Computed properties of Cd2SnPbBi4 (I-4)

This crystal was built from CdSnBi2 (I-42d) by replacing 50% of the Sn by Pb in an ordered pattern.

Method
The geometry is from r2SCAN (our DFT code, 500 eV cutoff) under symmetry constraints. Values from the hybrid HSE06 (our DFT code), PBEsol (our DFT code) and the machine-learned potential PET-OMAD-S follow a separate relaxation.

Computing times, on virtual CPUs of a shared AMD EPYC server
Method | k-points | One run
r2SCAN (our DFT code) | 7×7×7 | 3.2 min on 1 CPU
PBEsol (our DFT code) | 7×7×7 | 2 min on 1 CPU
SCAN (VASP) | 7×7×7 | not given
MS-B86bl (VASP) | 7×7×7 | not given
HISS (our DFT code) | 6×6×6 | 67 s on 12 CPUs
HSE06 (our DFT code) | 6×6×6 | 82 s on 12 CPUs
PET-OMAD-S | n/a | under 1 s on 1 CPU
One run is the wall time to compute the 8-atom cell from scratch, at fixed geometry with those k-points, plus any analysis of its bands, orbitals and charges, which differs between methods.

HSE06 tends to make a metal's bands too wide and its moments too large, so a GGA is often nearer to measurement. The density of states is a broadened average over interpolated bands, and can be 20% or more from the value at the Fermi level itself.

Structure
The crystal is tetragonal (I-4). Its primitive cell in extended XYZ format, in Å:
8
Lattice="-3.396 3.396 6.7731 3.396 -3.396 6.7731 3.396 3.396 -6.7731" pbc="T T T"
Cd 0 3.396 3.387
Cd 0 0 0
Pb 3.396 0 3.387
Sn 0 0 6.773
Bi 1.656 1.757 5.112
Bi 1.757 -1.656 8.434
Bi 1.739 1.639 -1.661
Bi 1.639 5.052 1.661

Stability
At 0 K, r2SCAN finds no imaginary vibration at the zone centre, though PBEsol finds a vibration that is very soft or unstable. In r2SCAN it is unstable against its elements.

Properties
Formation energy (eV/atom): r2SCAN gives 0.068, HSE06 gives 0.064, PBEsol gives 0.153, PET-OMAD-S gives 0.149
Volume per atom (Å³): r2SCAN gives 39.06, HSE06 gives 38.93, PBEsol gives 38.21, PET-OMAD-S gives 38.20
Bulk modulus (GPa): PET-OMAD-S gives 34
Density of states within 0.4 eV of E_F (states/eV per atom): r2SCAN gives 0.18, HSE06 gives 0.12, PBEsol gives 0.23
Shear modulus (GPa): PET-OMAD-S gives 9
Debye temperature from elasticity (K): PET-OMAD-S gives 110

It has no band gap in r2SCAN, and the states at the Fermi level are mainly Bi p. It has none in HISS or HSE06 either.